Relaxed structures: InBNP

In InBNP, every P atom was replaced by As or Sb. Each began in the structure of InBNP, and the atoms and the lattice relaxed within its symmetry.

InBNP (R3m), relaxed in LDA (GPAW):
{"group": "R3m", "cell": {"a": 3.326, "c": 16.732}, "sites": [["B", "3a", 0, 0, 0.5144], ["In", "3a", 0, 0, 0.9911], ["N", "3a", 0, 0, 0.6047], ["P", "3a", 0, 0, 0.1398]]}

InBNP (R3m), relaxed in SCAN (VASP):
{"group": "R3m", "cell": {"a": 3.369, "c": 16.869}, "sites": [["B", "3a", 0, 0, 0.5144], ["In", "3a", 0, 0, 0.9909], ["N", "3a", 0, 0, 0.6047], ["P", "3a", 0, 0, 0.14]]}

InBNAs (R3m), relaxed in LDA (GPAW):
{"group": "R3m", "cell": {"a": 3.418, "c": 17.03}, "sites": [["As", "3a", 0, 0, 0.8608], ["B", "3a", 0, 0, 0.4829], ["In", "3a", 0, 0, 0.0119], ["N", "3a", 0, 0, 0.3944]]}

InBNSb (R3m), relaxed in LDA (GPAW):
{"group": "R3m", "cell": {"a": 3.576, "c": 17.887}, "sites": [["B", "3a", 0, 0, 0.4774], ["In", "3a", 0, 0, 0.0174], ["N", "3a", 0, 0, 0.3931], ["Sb", "3a", 0, 0, 0.8621]]}

InBNAs (R3m), held on the lattice of InBNP, relaxed in PBEsol (VASP):
{"group": "R3m", "cell": {"a": 3.359, "c": 16.873}, "sites": [["As", "3a", 0, 0, 0.8611], ["B", "3a", 0, 0, 0.4837], ["In", "3a", 0, 0, 0.0107], ["N", "3a", 0, 0, 0.3945]]}

InBNAs (R3m), held on the lattice of InBNP, relaxed in LDA (GPAW):
{"group": "R3m", "cell": {"a": 3.327, "c": 16.732}, "sites": [["As", "3a", 0, 0, 0.8612], ["B", "3a", 0, 0, 0.4837], ["In", "3a", 0, 0, 0.0106], ["N", "3a", 0, 0, 0.3944]]}
